Crystal record: RbK3VO4 (P-1)

The starting structure is that of K4MnO4 (P-1), with Mn replaced by V, and the K on one of its sites replaced by Rb.

VASP relaxed the atoms and the lattice in PBE+U, with PBE PAW potentials (O, K_sv, V_pv, Rb_sv), a 520 eV cutoff, Gaussian smearing of 0.05 eV, U = 3.25 eV on V d and 4×4×3 k-points along the computed cell's own vectors. r2SCAN was run once at that geometry, with no U, from the same starting spins. The spins are collinear and spin–orbit coupling is left out, so no moment has an orbital part. An atom's moment is the part within a sphere round it, so the atoms' moments needn't add up to the cell's. In a test, such moments on V to Ni lay typically 0.2 to 0.4 μB from measured ordered moments. In a test, a search of spin orders like the one below ended with antiparallel spins for three in four known antiferromagnets, and with parallel ones for seven in eight ferromagnets.

Computing times, on virtual CPUs of a shared Intel Xeon server
Method | k-points | Work | Runs | Total CPU time
PBE+U (VASP) | 4×4×3 | 1 cell of 18 atoms, relaxed | 6 | 4 h
r2SCAN (VASP) | 4×4×3 | 1 cell of 18 atoms, fixed geometry | 1 | 65 min
A total includes any relaxation, mostly from another method's geometry, and further runs for band edges, spin states, other properties or references, whose cells and meshes can differ.

The PBE+U formation energy is against the pure elements, each relaxed by the same method but with no U on V. It includes the fitted corrections of Wang et al. (2021) that the Materials Project uses: −0.687 eV for each O and −1.700 eV for each V. In a test on known compounds, such values lay typically 0.05 eV per atom from measured enthalpies, and over 0.18 in one case of ten. It doesn't show whether the crystal is stable against other compounds.

The crystal is triclinic, P-1 (No. 2), with a = 6.537 Å, b = 6.629 Å, c = 9.525 Å, α = 79.4°, β = 72.7°, γ = 66.5°. These and the sites are of the conventional cell, and the computed one has 18 atoms.

Element | Site | Position | Spin moment in PBE+U (μB) | Spin moment in r2SCAN (μB)
O | 2i | 0.3192, 0.0406, 0.3646 | 0.00 | 0.00
O | 2i | 0.1356, 0.5710, 0.6694 | −0.01 | 0.00
O | 2i | 0.3275, 0.4448, 0.1873 | 0.00 | 0.00
O | 2i | 0.1692, 0.1027, 0.0996 | −0.01 | −0.01
K | 2i | 0.5869, 0.7536, 0.1528 | 0.00 | 0.00
K | 2i | 0.7670, 0.2512, 0.0379 | 0.00 | 0.00
K | 2i | 0.5104, 0.2785, 0.4382 | 0.00 | 0.00
V | 2i | 0.1644, 0.2598, 0.2413 | 0.96 | 0.90
Rb | 2i | 0.0230, 0.7867, 0.3718 | 0.00 | 0.00

Property | Method and value
Net spin moment of the 18-atom cell | PBE+U gives 2.00 μB, r2SCAN gives 2.00 μB
Formation energy | PBE+U gives −2.010 eV/atom
Volume | PBE+U gives 20.02 Å³ per atom

In PBE+U the state given has parallel spins, and a gap at the computed k-points. Its spins started with sizes of 3 μB on V. The crystal was first relaxed from a start with parallel spins, and one other pattern of signs was then tried at that geometry. The first state is the one given. The other had antiparallel spins that cancel, and lay within 1 meV per atom of V of it, above or below. So small a difference leaves the true order open. The relaxation kept the symmetry of the atoms and their starting spins. Any distortions of under 0.02 Å were then averaged out.